Relaxed structures: LaFe2C2

In LaFe2C2, a fraction x of the Fe atoms was replaced by Mo. Every composition used one cell of 10 atoms with 4 of these sites, and the atoms and the lattice relaxed.

LaFe2C2 (Fmmm), relaxed in r2SCAN (our DFT code):
{"group": "Fmmm", "cell": {"a": 4.869, "b": 4.87, "c": 10.395}, "sites": [["C", "8i", 0, 0, 0.3314], ["Fe", "8f", 0.25, 0.25, 0.25], ["La", "4a", 0, 0, 0]]}

LaFe2C2 (Fmmm), relaxed in PBEsol (our DFT code):
{"group": "Fmmm", "cell": {"a": 4.841, "b": 4.842, "c": 10.253}, "sites": [["C", "8i", 0, 0, 0.3334], ["Fe", "8f", 0.25, 0.25, 0.25], ["La", "4a", 0, 0, 0]]}

LaFe2C2 (Fmmm), relaxed in TM (VASP):
{"group": "Fmmm", "cell": {"a": 4.852, "b": 4.854, "c": 10.276}, "sites": [["C", "8i", 0, 0, 0.3357], ["Fe", "8f", 0.25, 0.25, 0.25], ["La", "4a", 0, 0, 0]]}

LaFe2C2 (Fmmm), relaxed in HSEsol (our DFT code):
{"group": "Fmmm", "cell": {"a": 4.904, "b": 4.905, "c": 9.89}, "sites": [["C", "8i", 0, 0, 0.3246], ["Fe", "8f", 0.25, 0.25, 0.25], ["La", "4a", 0, 0, 0]]}

LaFe2C2 (Fmmm), relaxed in HSE06 (our DFT code):
{"group": "Fmmm", "cell": {"a": 4.94, "b": 4.941, "c": 9.965}, "sites": [["C", "8i", 0, 0, 0.324], ["Fe", "8f", 0.25, 0.25, 0.25], ["La", "4a", 0, 0, 0]]}

La2Fe3MoC4 (C222), relaxed in PBEsol (our DFT code):
{"group": "C222", "cell": {"a": 4.952, "b": 10.489, "c": 4.959}, "sites": [["C", "8l", 0.2357, 0.0879, 0.2639], ["Fe", "2a", 0, 0, 0], ["Fe", "2c", 0, 0.5, 0.5], ["Fe", "2d", 0, 0, 0.5], ["La", "4k", 0.25, 0.25, 0.7432], ["Mo", "2b", 0, 0.5, 0]]}

LaFeMoC2 (I-4m2), relaxed in r2SCAN (our DFT code):
{"group": "I-4m2", "cell": {"a": 3.474, "c": 11.359}, "sites": [["C", "4e", 0, 0, 0.3538], ["Fe", "2c", 0, 0.5, 0.25], ["La", "2a", 0, 0, 0], ["Mo", "2d", 0, 0.5, 0.75]]}

LaFeMoC2 (I-4m2), relaxed in PBEsol (our DFT code):
{"group": "I-4m2", "cell": {"a": 3.472, "c": 11.128}, "sites": [["C", "4e", 0, 0, 0.3533], ["Fe", "2c", 0, 0.5, 0.25], ["La", "2a", 0, 0, 0], ["Mo", "2d", 0, 0.5, 0.75]]}

LaFeMoC2 (I-4m2), relaxed in TM (VASP):
{"group": "I-4m2", "cell": {"a": 3.469, "c": 11.222}, "sites": [["C", "4e", 0, 0, 0.356], ["Fe", "2c", 0, 0.5, 0.25], ["La", "2a", 0, 0, 0], ["Mo", "2d", 0, 0.5, 0.75]]}

LaFeMoC2 (I-4m2), relaxed in HSEsol (our DFT code):
{"group": "I-4m2", "cell": {"a": 3.411, "c": 11.29}, "sites": [["C", "4e", 0, 0, 0.356], ["Fe", "2c", 0, 0.5, 0.25], ["La", "2a", 0, 0, 0], ["Mo", "2d", 0, 0.5, 0.75]]}

LaFeMoC2 (I-4m2), relaxed in HSE06 (our DFT code):
{"group": "I-4m2", "cell": {"a": 3.434, "c": 11.364}, "sites": [["C", "4e", 0, 0, 0.3554], ["Fe", "2c", 0, 0.5, 0.25], ["La", "2a", 0, 0, 0], ["Mo", "2d", 0, 0.5, 0.75]]}

La2FeMo3C4 (C222), relaxed in PBEsol (our DFT code):
{"group": "C222", "cell": {"a": 5.102, "b": 11.037, "c": 5.114}, "sites": [["C", "8l", 0.2278, 0.402, 0.2713], ["Fe", "2c", 0, 0.5, 0.5], ["La", "4k", 0.25, 0.25, 0.7399], ["Mo", "2a", 0, 0, 0], ["Mo", "2b", 0, 0.5, 0], ["Mo", "2d", 0, 0, 0.5]]}

LaMo2C2 (I4/mmm), relaxed in r2SCAN (our DFT code):
{"group": "I4/mmm", "cell": {"a": 3.594, "c": 11.748}, "sites": [["C", "4e", 0, 0, 0.3626], ["La", "2a", 0, 0, 0], ["Mo", "4d", 0, 0.5, 0.25]]}

LaMo2C2 (started in I4/mmm), relaxed in PBEsol (our DFT code):
{"group": "Fmmm", "cell": {"a": 5.109, "b": 5.11, "c": 11.414}, "sites": [["C", "8i", 0, 0, 0.3597], ["La", "4a", 0, 0, 0], ["Mo", "8f", 0.25, 0.25, 0.25]]}

LaMo2C2 (started in I4/mmm), relaxed in TM (VASP):
{"group": "Fmmm", "cell": {"a": 5.095, "b": 5.096, "c": 11.556}, "sites": [["C", "8i", 0, 0, 0.3634], ["La", "4a", 0, 0, 0], ["Mo", "8f", 0.25, 0.25, 0.25]]}

LaMo2C2 (I4/mmm), relaxed in HSEsol (our DFT code):
{"group": "I4/mmm", "cell": {"a": 3.558, "c": 11.582}, "sites": [["C", "4e", 0, 0, 0.3625], ["La", "2a", 0, 0, 0], ["Mo", "4d", 0, 0.5, 0.25]]}

LaMo2C2 (I4/mmm), relaxed in HSE06 (our DFT code):
{"group": "I4/mmm", "cell": {"a": 3.583, "c": 11.655}, "sites": [["C", "4e", 0, 0, 0.3616], ["La", "2a", 0, 0, 0], ["Mo", "4d", 0, 0.5, 0.25]]}
